Computed properties of HfPtSe4 (P-3m1)

HfPtSe4 was derived from SnPtSe4 (P-3m1; itself made from PtSe2 by substitution) by replacing Sn by Hf.

Method
Our DFT code relaxed the cell in PBE+D3(BJ), with our DFT code's soft PAW datasets, plane waves to 420 eV, Gaussian smearing of 0.1 eV. A copy was also relaxed with LDA (VASP).

Computing times, on virtual CPUs of a shared Intel Xeon (Granite Rapids) server
Method | k-points | One run
PBE+D3(BJ) (our DFT code) | 11×11×4 | 75 s on 1 CPU
LDA (VASP) | 11×11×4 | not given
r2SCAN (VASP) | 11×11×4 | not given
HSE06 (our DFT code) | 6×6×2 | 93 s on 2 CPUs
One run is the wall time to compute the 6-atom cell from scratch, at fixed geometry with those k-points, plus any analysis of its bands, orbitals and charges, which differs between methods.

The density of states is a broadened average over interpolated bands, and can be 20% or more from the value at the Fermi level itself.

Properties
Method | Formation energy (eV/atom) | Volume per atom (Å³) | Density of states at E_F (states/eV per atom)
PBE+D3(BJ) | −0.841 | 22.43 | 0.13
LDA | n/a | 21.66 | 0.16

It has no band gap in PBE+D3(BJ), and the states at the Fermi level are mainly Se p and Hf d.

Structure
{"space_group": "P-3m1 (No. 164)", "abc_angstrom": [3.721, 3.721, 11.226], "angles": [90, 90, 120], "sites": [["Se", "2d", 0.3333, 0.6667, 0.3838], ["Se", "2d", 0.6667, 0.3333, 0.1417], ["Hf", "1a", 0, 0, 0], ["Pt", "1b", 0, 0, 0.5]]}